Relaxed structures: PbO2

In PbO2, one Pb atom in 8 was replaced by Ru, Pd or Pt. All runs used one cell of 24 atoms, in which the atoms and the lattice relaxed.

Ru substituting for Pb in PbO2 (Pnma), 1 in 8, relaxed in r2SCAN:
24
Lattice="-0.1246 3.4774 5.5522 -0.1246 -3.4774 5.5522 8.084 0 -0.1814" pbc="T T T"
Pb 5.229 0.869 1.827
O 1.046 -0.649 2.025
O 3.026 0.869 2.009
O 6.904 0.869 3.229
O 4.818 -0.893 3.262
Pb 2.601 -0.843 3.595
Pb 6.699 -0.888 4.548
Pb 6.699 2.627 4.548
O 2.845 0.869 4.9
O 2.712 -2.608 5.029
O 0.852 -0.993 5.046
O 0.852 2.731 5.046
O 7.274 -2.608 5.905
O 7.054 0.869 5.92
O 5.051 -0.903 6.068
O 5.051 2.642 6.068
Ru 1.193 -2.608 6.304
Pb 1.156 0.869 6.402
Pb 5.149 0.869 7.332
O 0.921 -1.089 7.577
O 2.896 0.869 7.746
O 6.823 0.869 8.731
O 4.694 -0.846 8.814
Pb 2.476 -0.895 9.147

Ru substituting for Pb in PbO2 (Pnma), 1 in 8, relaxed in PBEsol:
24
Lattice="-0.1338 3.4748 5.5582 -0.1338 -3.4748 5.5582 8.1122 0 -0.1944" pbc="T T T"
Pb 5.247 0.869 1.822
O 1.038 -0.618 2.014
O 3.021 0.869 2.001
O 4.832 -0.887 3.247
O 6.941 0.869 3.22
Pb 2.605 -0.839 3.597
Pb 6.712 -0.889 4.544
Pb 6.712 2.626 4.544
O 2.859 0.869 4.921
O 2.713 -2.606 5.065
O 0.852 -1.013 5.056
O 0.852 2.75 5.056
O 7.307 -2.606 5.908
O 7.058 0.869 5.922
O 5.045 -0.909 6.048
O 5.045 2.646 6.048
Ru 1.195 -2.606 6.31
Pb 1.148 0.869 6.402
Pb 5.152 0.869 7.324
O 0.904 -1.119 7.572
O 2.889 0.869 7.757
O 6.836 0.869 8.726
O 4.699 -0.85 8.805
Pb 2.471 -0.898 9.155

Ru substituting for Pb in PbO2 (Pnma), 1 in 8, relaxed in HSE06:
24
Lattice="-0.153 3.4368 5.5064 -0.153 -3.4368 5.5064 8.131 0 -0.2202" pbc="T T T"
Pb 5.182 0.859 1.841
O 1.085 -0.703 1.989
O 3.029 0.859 1.966
O 6.876 0.859 3.169
O 4.801 -0.875 3.262
Pb 2.59 -0.844 3.53
Pb 6.724 -0.87 4.502
Pb 6.724 2.589 4.502
O 2.805 0.859 4.803
O 2.67 -2.578 4.902
O 0.829 -0.958 4.973
O 0.829 2.677 4.973
O 7.323 -2.578 5.783
O 7.097 0.859 5.829
O 5.116 -0.894 6.053
O 5.116 2.612 6.053
Ru 1.156 -2.578 6.209
Pb 1.151 0.859 6.311
Pb 5.116 0.859 7.283
O 0.932 -1.016 7.496
O 2.91 0.859 7.631
O 6.753 0.859 8.646
O 4.648 -0.843 8.769
Pb 2.437 -0.875 9.037

Pd substituting for Pb in PbO2 (Pnma), 1 in 8, relaxed in r2SCAN:
24
Lattice="-0.2889 3.4378 5.6 -0.2889 -3.4378 5.6 8.1212 0 -0.4204" pbc="T T T"
Pb 5.121 0.859 1.524
O 2.881 0.859 1.896
O 0.862 -0.745 2.29
O 4.784 -0.796 3.007
O 6.886 0.859 3.041
Pb 2.603 -0.881 3.566
Pb 6.623 -0.858 4.346
Pb 6.623 2.577 4.346
O 3.108 -2.578 4.665
O 2.594 0.859 4.774
O 0.756 -1.085 5.285
O 0.756 2.804 5.285
O 6.92 -2.578 5.79
O 4.867 -0.83 5.849
O 6.954 0.859 5.753
O 4.867 2.549 5.849
Pb 0.98 0.859 6.409
Pd 0.736 -2.578 6.676
Pb 4.927 0.859 7.174
O 2.732 0.859 7.556
O 0.573 -0.974 7.89
O 4.495 -0.923 8.607
O 6.561 0.859 8.61
Pb 2.314 -0.838 9.166

Pd substituting for Pb in PbO2 (Pnma), 1 in 8, relaxed in PBEsol:
24
Lattice="-0.2799 3.4349 5.5997 -0.2799 -3.4349 5.5997 8.1265 0 -0.4071" pbc="T T T"
Pb 5.139 0.859 1.528
O 2.871 0.859 1.902
O 0.848 -0.731 2.294
O 4.797 -0.798 3.001
O 6.911 0.859 3.05
Pb 2.608 -0.88 3.569
Pb 6.636 -0.859 4.358
Pb 6.636 2.577 4.358
O 3.131 -2.576 4.679
O 2.615 0.859 4.797
O 0.774 -1.096 5.296
O 0.774 2.814 5.296
O 6.943 -2.576 5.816
O 4.863 -0.834 5.831
O 6.952 0.859 5.776
O 4.863 2.552 5.831
Pb 0.987 0.859 6.418
Pd 0.745 -2.576 6.684
Pb 4.95 0.859 7.174
O 2.745 0.859 7.574
O 0.568 -0.987 7.894
O 4.517 -0.919 8.601
O 6.598 0.859 8.613
Pb 2.328 -0.838 9.168

Pd substituting for Pb in PbO2 (Pnma), 1 in 8, relaxed in HSE06:
24
Lattice="-0.3902 3.3963 5.6095 -0.3902 -3.3963 5.6095 8.2178 0 -0.563" pbc="T T T"
Pb 5.111 0.849 1.511
O 2.898 0.849 1.83
O 0.895 -0.747 2.219
O 6.848 0.849 2.911
O 4.752 -0.79 3.007
Pb 2.586 -0.863 3.488
Pb 6.612 -0.849 4.257
Pb 6.612 2.547 4.257
O 2.969 -2.547 4.597
O 2.52 0.849 4.696
O 0.648 -1.056 5.26
O 0.648 2.754 5.26
O 6.945 -2.547 5.63
O 6.959 0.849 5.587
O 4.884 -0.841 5.87
O 4.884 2.539 5.87
Pb 0.898 0.849 6.34
Pd 0.647 -2.547 6.624
Pb 4.803 0.849 7.129
O 2.646 0.849 7.476
O 0.505 -0.951 7.828
O 6.421 0.849 8.509
O 4.362 -0.908 8.617
Pb 2.195 -0.835 9.098

Pt substituting for Pb in PbO2 (Pnma), 1 in 8, relaxed in r2SCAN:
24
Lattice="-0.309 3.4428 5.605 -0.309 -3.4428 5.605 8.1591 0 -0.4483" pbc="T T T"
Pb 5.127 0.861 1.501
O 2.873 0.861 1.881
O 0.867 -0.734 2.299
O 4.791 -0.787 2.993
O 6.901 0.861 2.998
Pb 2.624 -0.882 3.569
Pb 6.635 -0.857 4.312
Pb 6.635 2.578 4.312
O 3.118 -2.582 4.667
O 2.578 0.861 4.777
O 0.745 -1.101 5.309
O 0.745 2.822 5.309
O 6.957 0.861 5.716
O 6.946 -2.582 5.755
O 4.872 -0.837 5.838
O 4.872 2.558 5.838
Pb 0.957 0.861 6.418
Pt 0.713 -2.582 6.687
Pb 4.911 0.861 7.15
O 2.726 0.861 7.557
O 0.558 -0.988 7.904
O 4.482 -0.934 8.598
O 6.545 0.861 8.575
Pb 2.315 -0.839 9.174

Pt substituting for Pb in PbO2 (Pnma), 1 in 8, relaxed in PBEsol:
24
Lattice="-0.3028 3.4415 5.6054 -0.3028 -3.4415 5.6054 8.1702 0 -0.4388" pbc="T T T"
Pb 5.148 0.86 1.501
O 2.864 0.86 1.883
O 0.853 -0.715 2.305
O 4.806 -0.79 2.982
O 6.925 0.86 3.006
Pb 2.634 -0.882 3.571
Pb 6.649 -0.857 4.321
Pb 6.649 2.578 4.321
O 3.141 -2.581 4.683
O 2.598 0.86 4.799
O 0.761 -1.114 5.32
O 0.761 2.835 5.32
O 6.957 0.86 5.738
O 6.972 -2.581 5.782
O 4.87 -0.841 5.817
O 4.87 2.562 5.817
Pb 0.962 0.86 6.424
Pt 0.721 -2.581 6.697
Pb 4.933 0.86 7.148
O 2.736 0.86 7.575
O 0.551 -1.006 7.911
O 4.504 -0.931 8.588
O 6.579 0.86 8.579
Pb 2.331 -0.839 9.176

Pt substituting for Pb in PbO2 (Pnma), 1 in 8, relaxed in HSE06:
24
Lattice="-0.4005 3.4014 5.6188 -0.4005 -3.4014 5.6188 8.2432 0 -0.5781" pbc="T T T"
Pb 5.12 0.85 1.496
O 2.89 0.85 1.825
O 0.903 -0.748 2.235
O 6.869 0.85 2.887
O 4.763 -0.776 3.002
Pb 2.609 -0.863 3.496
Pb 6.623 -0.847 4.236
Pb 6.623 2.547 4.236
O 2.978 -2.551 4.604
O 2.509 0.85 4.703
O 0.64 -1.064 5.29
O 0.64 2.765 5.29
O 6.958 -2.551 5.611
O 6.956 0.85 5.571
O 4.883 -0.847 5.869
O 4.883 2.547 5.869
Pb 0.885 0.85 6.361
Pt 0.633 -2.551 6.647
Pb 4.8 0.85 7.114
O 2.654 0.85 7.487
O 0.503 -0.953 7.854
O 6.411 0.85 8.495
O 4.362 -0.925 8.621
Pb 2.209 -0.838 9.114
